Relaxed structures: SrNiO3

In SrNiO3, every Ni atom was replaced by Pd or Pt. Each began in the structure of SrNiO3, and the atoms and the lattice relaxed within its symmetry.

SrNiO3 (P63mc), relaxed in PBEsol+U (VASP):
{"group": "P6_3mc", "cell": {"a": 5.338, "c": 4.681}, "sites": [["Ni", "2a", 0, 0, 0.3203], ["O", "6c", 0.1531, 0.3062, 0.5717], ["Sr", "2b", "1/3", "2/3", 0.0151]]}

SrNiO3 (P63mc), relaxed in TPSS (VASP):
{"group": "P6_3mc", "cell": {"a": 5.402, "c": 4.822}, "sites": [["Ni", "2a", 0, 0, 0.3218], ["O", "6c", 0.1545, 0.3091, 0.5735], ["Sr", "2b", "1/3", "2/3", 0.0084]]}

SrPdO3 (P63mc), unstable to distortion according to a learned potential, relaxed in TPSS (VASP):
{"group": "P6_3mc", "cell": {"a": 5.524, "c": 5.376}, "sites": [["O", "6c", 0.1581, 0.3161, 0.5874], ["Pd", "2a", 0, 0, 0.334], ["Sr", "2b", "1/3", "2/3", 0.9543]]}

SrPdO3 (P63mc), unstable to distortion according to a learned potential, relaxed in PBEsol+U (SIESTA):
{"group": "P6_3mc", "cell": {"a": 5.433, "c": 5.331}, "sites": [["O", "6c", 0.1596, 0.3192, 0.584], ["Pd", "2a", 0, 0, 0.3308], ["Sr", "2b", "1/3", "2/3", 0.9679]]}

SrPtO3 (P63mc), unstable to distortion according to a learned potential, relaxed in PBEsol (our DFT code):
{"group": "P6_3mc", "cell": {"a": 5.452, "c": 5.558}, "sites": [["O", "6c", 0.1554, 0.3107, 0.5924], ["Pt", "2a", 0, 0, 0.34], ["Sr", "2b", "1/3", "2/3", 0.9334]]}

SrPtO3 (P63mc), unstable to distortion according to a learned potential, relaxed in r2SCAN (our DFT code):
{"group": "P6_3mc", "cell": {"a": 5.498, "c": 5.543}, "sites": [["O", "6c", 0.1552, 0.3103, 0.5914], ["Pt", "2a", 0, 0, 0.339], ["Sr", "2b", "1/3", "2/3", 0.9374]]}

SrPtO3 (P63mc), unstable to distortion according to a learned potential, relaxed in PBEsol+U (VASP):
{"group": "P6_3mc", "cell": {"a": 5.454, "c": 5.565}, "sites": [["O", "6c", 0.1557, 0.3113, 0.5917], ["Pt", "2a", 0, 0, 0.3394], ["Sr", "2b", "1/3", "2/3", 0.9361]]}

SrPtO3 (P63mc), unstable to distortion according to a learned potential, relaxed in TPSS (VASP):
{"group": "P6_3mc", "cell": {"a": 5.529, "c": 5.601}, "sites": [["O", "6c", 0.1555, 0.3109, 0.5922], ["Pt", "2a", 0, 0, 0.3395], ["Sr", "2b", "1/3", "2/3", 0.9346]]}

SrPtO3 (P63mc), held on the lattice of SrNiO3, relaxed in HSE06 (our DFT code):
{"group": "P6_3mc", "cell": {"a": 5.4, "c": 4.775}, "sites": [["O", "6c", 0.169, 0.338, 0.5598], ["Pt", "2a", 0, 0, 0.3098], ["Sr", "2b", "1/3", "2/3", 0.0613]]}

SrPtO3 (P63mc), held on the lattice of SrNiO3, relaxed in PBEsol (our DFT code):
{"group": "P6_3mc", "cell": {"a": 5.341, "c": 4.794}, "sites": [["O", "6c", 0.1724, 0.3448, 0.56], ["Pt", "2a", 0, 0, 0.31], ["Sr", "2b", "1/3", "2/3", 0.0607]]}

SrPtO3 (P63mc), held on the lattice of SrNiO3, relaxed in r2SCAN (our DFT code):
{"group": "P6_3mc", "cell": {"a": 5.385, "c": 4.766}, "sites": [["O", "6c", 0.1718, 0.3436, 0.5601], ["Pt", "2a", 0, 0, 0.3101], ["Sr", "2b", "1/3", "2/3", 0.0603]]}

SrPtO3 (P63mc), held on the lattice of SrNiO3, relaxed in TPSS (VASP):
{"group": "P6_3mc", "cell": {"a": 5.402, "c": 4.823}, "sites": [["O", "6c", 0.1729, 0.3457, 0.5602], ["Pt", "2a", 0, 0, 0.3102], ["Sr", "2b", "1/3", "2/3", 0.0599]]}

SrPtO3 (P63mc), held on the lattice of SrNiO3, relaxed in PBEsol+U (SIESTA):
{"group": "P6_3mc", "cell": {"a": 5.357, "c": 4.778}, "sites": [["O", "6c", 0.1732, 0.3463, 0.5601], ["Pt", "2a", 0, 0, 0.31], ["Sr", "2b", "1/3", "2/3", 0.0604]]}
